Crystal record: KLuSn2O6 (P4/mmm)

This crystal was modelled from KYTi2O6 (P4/mmm; itself made from SrTiO3 by substitution) by replacing Ti by Sn, then replacing Y by Lu.

Structure relaxed by PBEsol in the program VASP. Also run on that structure: the hybrid HSE06@PBE (GPAW) and r2SCAN (VASP). Relaxed separately: the machine-learned potential MACE-MPA-0.

Computing times, on virtual CPUs of a shared server
Method | k-points | One run
PBEsol (VASP) | 6×6×3 | not given
r2SCAN (VASP) | 6×6×3 | not given
HSE06@PBE (GPAW) | 4×4×2 | 3.9 min on 4 CPUs
MACE-MPA-0 | n/a | under 1 s on 1 CPU
One run is the wall time to compute the 10-atom cell from scratch, at fixed geometry with those k-points, plus any analysis of its bands, orbitals and charges, which differs between methods.

A machine-learned potential finds that this structure, once disturbed, distorts and gains at least 131 meV per atom. The HSE06@PBE k-mesh misses a band edge, which was reached by a step of 0.15 eV along the PBEsol bands. PBEsol (VASP): With the Lu_3 pseudopotential, Lu's bonds to O and F come out up to about 1% shorter than in all-electron runs with the same functional, and volumes up to 4% smaller.

Property | Method and value
Band gap (eV) | PBEsol gives 1.41, HSE06@PBE gives 3.10, r2SCAN gives 2.15
Formation energy (eV/atom) | PBEsol gives −2.099, MACE-MPA-0 gives −2.127
Volume per atom (Å³) | PBEsol gives 12.89, MACE-MPA-0 gives 13.30
Bulk modulus (GPa) | PBEsol gives 161, MACE-MPA-0 gives 152
Harmonic-mean electron mass (m_e) | r2SCAN gives 0.246
Harmonic-mean hole mass (m_e) | r2SCAN gives 1.51
Shear modulus (GPa) | PBEsol gives 88, MACE-MPA-0 gives 83

In PBEsol the gap is indirect; the valence edge is mainly O p; the conduction edge is mainly Sn s and O s.

At 0 K, MACE-MPA-0 finds it unstable, with imaginary vibration at the zone centre (down to 143i cm⁻¹).

The crystal is tetragonal, P4/mmm (No. 123), with a = 3.995 Å, c = 8.076 Å. Its sites are O 4i (0, 1/2, 0.203), 1c (1/2, 1/2, 0), 1d (1/2, 1/2, 1/2); K 1b (0, 0, 1/2); Sn 2h (1/2, 1/2, 0.249); Lu 1a (0, 0, 0).